Relaxed structures: Mo4S3Se2Te3

The amount of Sb in Mo4S3Se2Te3 was varied, by putting it in place of one Se atom (site 2 of 2) in cells of 36 and 24 atoms. In each cell the atoms and the lattice relaxed.

Sb substituting for Se (site 2 of 2) in Mo4S3Se2Te3 (P3m1), 16.7% Sb, relaxed in PBE+D3(BJ) (GPAW):
{"group": "P31m", "cell": {"a": 5.733, "c": 25.495}, "sites": [["Mo", "1a", 0, 0, 0.3725], ["Mo", "1a", 0, 0, 0.8758], ["Mo", "2b", "1/3", "2/3", 0.3724], ["Mo", "2b", "1/3", "2/3", 0.8756], ["Mo", "3c", 0, 0.3333, 0.6255], ["Mo", "3c", 0, 0.341, 0.1333], ["S", "1a", 0, 0, 0.6835], ["S", "2b", "1/3", "2/3", 0.6835], ["S", "3c", 0, 0.333, 0.313], ["S", "3c", 0, 0.3334, 0.4317], ["Sb", "1a", 0, 0, 0.0599], ["Se", "1a", 0, 0, 0.1961], ["Se", "2b", "1/3", "2/3", 0.0679], ["Se", "2b", "1/3", "2/3", 0.1994], ["Te", "1a", 0, 0, 0.5504], ["Te", "2b", "1/3", "2/3", 0.5504], ["Te", "3c", 0, 0.3331, 0.8013], ["Te", "3c", 0, 0.3333, 0.9497]]}
